Relaxed structures: Ba2Ag2SeTeF2

In Ba2Ag2SeTeF2, every F atom was replaced by H, Cl or Br. Each began in the structure of Ba2Ag2SeTeF2, and the atoms and the lattice relaxed within its symmetry.

Ba2Ag2SeTeF2 (P4mm), relaxed in HISS+SOC:
{"group": "P4mm", "cell": {"a": 4.44, "c": 9.676}, "sites": [["Ag", "2c", 0, 0.5, 0.0006], ["Ba", "1a", 0, 0, 0.3288], ["Ba", "1b", 0.5, 0.5, 0.6309], ["F", "2c", 0, 0.5, 0.4825], ["Se", "1b", 0.5, 0.5, 0.1761], ["Te", "1a", 0, 0, 0.8116]]}

Ba2Ag2SeTeH2 (P4mm), relaxed in PBEsol:
{"group": "P4mm", "cell": {"a": 4.454, "c": 8.918}, "sites": [["Ag", "2c", 0, 0.5, 0.9989], ["Ba", "1a", 0, 0, 0.3244], ["Ba", "1b", 0.5, 0.5, 0.6356], ["H", "2c", 0, 0.5, 0.4841], ["Se", "1b", 0.5, 0.5, 0.1839], ["Te", "1a", 0, 0, 0.8036]]}

Ba2Ag2SeTeH2 (P4mm), relaxed in r2SCAN:
{"group": "P4mm", "cell": {"a": 4.49, "c": 9.371}, "sites": [["Ag", "2c", 0, 0.5, 0.9997], ["Ba", "1a", 0, 0, 0.3245], ["Ba", "1b", 0.5, 0.5, 0.634], ["H", "2c", 0, 0.5, 0.4834], ["Se", "1b", 0.5, 0.5, 0.1806], ["Te", "1a", 0, 0, 0.8083]]}

Ba2Ag2SeTeH2 (P4mm), relaxed in HISS+SOC:
{"group": "P4mm", "cell": {"a": 4.479, "c": 9.409}, "sites": [["Ag", "2c", 0, 0.5, 0.9999], ["Ba", "1a", 0, 0, 0.3263], ["Ba", "1b", 0.5, 0.5, 0.633], ["H", "2c", 0, 0.5, 0.4834], ["Se", "1b", 0.5, 0.5, 0.1795], ["Te", "1a", 0, 0, 0.8082]]}

Ba2Ag2SeTeCl2 (P4mm), relaxed in PBEsol:
{"group": "P4mm", "cell": {"a": 4.659, "c": 9.769}, "sites": [["Ag", "2c", 0, 0.5, 0.9969], ["Ba", "1a", 0, 0, 0.286], ["Ba", "1b", 0.5, 0.5, 0.6818], ["Cl", "2c", 0, 0.5, 0.485], ["Se", "1b", 0.5, 0.5, 0.1531], ["Te", "1a", 0, 0, 0.829]]}

Ba2Ag2SeTeCl2 (P4mm), relaxed in r2SCAN:
{"group": "P4mm", "cell": {"a": 4.74, "c": 10.006}, "sites": [["Ag", "2c", 0, 0.5, 0.9974], ["Ba", "1a", 0, 0, 0.2878], ["Ba", "1b", 0.5, 0.5, 0.6791], ["Cl", "2c", 0, 0.5, 0.4845], ["Se", "1b", 0.5, 0.5, 0.1518], ["Te", "1a", 0, 0, 0.831]]}

Ba2Ag2SeTeCl2 (P4mm), relaxed in HISS+SOC:
{"group": "P4mm", "cell": {"a": 4.718, "c": 10.096}, "sites": [["Ag", "2c", 0, 0.5, 0.9978], ["Ba", "1a", 0, 0, 0.2907], ["Ba", "1b", 0.5, 0.5, 0.6763], ["Cl", "2c", 0, 0.5, 0.4845], ["Se", "1b", 0.5, 0.5, 0.1515], ["Te", "1a", 0, 0, 0.8306]]}

Ba2Ag2SeTeBr2 (P4mm), relaxed in PBEsol:
{"group": "P4mm", "cell": {"a": 4.815, "c": 9.685}, "sites": [["Ag", "2c", 0, 0.5, 0.9953], ["Ba", "1a", 0, 0, 0.2734], ["Ba", "1b", 0.5, 0.5, 0.6984], ["Br", "2c", 0, 0.5, 0.4863], ["Se", "1b", 0.5, 0.5, 0.1426], ["Te", "1a", 0, 0, 0.8359]]}

Ba2Ag2SeTeBr2 (P4mm), relaxed in r2SCAN:
{"group": "P4mm", "cell": {"a": 4.914, "c": 9.885}, "sites": [["Ag", "2c", 0, 0.5, 0.9961], ["Ba", "1a", 0, 0, 0.275], ["Ba", "1b", 0.5, 0.5, 0.6957], ["Br", "2c", 0, 0.5, 0.4858], ["Se", "1b", 0.5, 0.5, 0.14], ["Te", "1a", 0, 0, 0.8392]]}

Ba2Ag2SeTeBr2 (P4mm), relaxed in HISS+SOC:
{"group": "P4mm", "cell": {"a": 4.877, "c": 10.027}, "sites": [["Ag", "2c", 0, 0.5, 0.9965], ["Ba", "1a", 0, 0, 0.2784], ["Ba", "1b", 0.5, 0.5, 0.6919], ["Br", "2c", 0, 0.5, 0.4856], ["Se", "1b", 0.5, 0.5, 0.141], ["Te", "1a", 0, 0, 0.8381]]}

Ba2Ag2SeTeH2 (P4mm), held on the lattice of Ba2Ag2SeTeF2, relaxed in HSE06:
{"group": "P4mm", "cell": {"a": 4.451, "c": 9.672}, "sites": [["Ag", "2c", 0, 0.5, 0.9998], ["Ba", "1a", 0, 0, 0.3247], ["Ba", "1b", 0.5, 0.5, 0.6347], ["H", "2c", 0, 0.5, 0.4833], ["Se", "1b", 0.5, 0.5, 0.178], ["Te", "1a", 0, 0, 0.81]]}

Ba2Ag2SeTeH2 (P4mm), held on the lattice of Ba2Ag2SeTeF2, relaxed in PBEsol:
{"group": "P4mm", "cell": {"a": 4.391, "c": 9.411}, "sites": [["Ag", "2c", 0, 0.5, 0], ["Ba", "1a", 0, 0, 0.3219], ["Ba", "1b", 0.5, 0.5, 0.6368], ["H", "2c", 0, 0.5, 0.4832], ["Se", "1b", 0.5, 0.5, 0.1796], ["Te", "1a", 0, 0, 0.8088]]}

Ba2Ag2SeTeH2 (P4mm), held on the lattice of Ba2Ag2SeTeF2, relaxed in r2SCAN:
{"group": "P4mm", "cell": {"a": 4.448, "c": 9.617}, "sites": [["Ag", "2c", 0, 0.5, 0.0001], ["Ba", "1a", 0, 0, 0.3237], ["Ba", "1b", 0.5, 0.5, 0.6345], ["H", "2c", 0, 0.5, 0.483], ["Se", "1b", 0.5, 0.5, 0.1791], ["Te", "1a", 0, 0, 0.81]]}

Ba2Ag2SeTeH2 (P4mm), held on the lattice of Ba2Ag2SeTeF2, relaxed in HISS+SOC:
{"group": "P4mm", "cell": {"a": 4.44, "c": 9.676}, "sites": [["Ag", "2c", 0, 0.5, 0.0002], ["Ba", "1a", 0, 0, 0.3255], ["Ba", "1b", 0.5, 0.5, 0.6337], ["H", "2c", 0, 0.5, 0.4831], ["Se", "1b", 0.5, 0.5, 0.1777], ["Te", "1a", 0, 0, 0.8102]]}
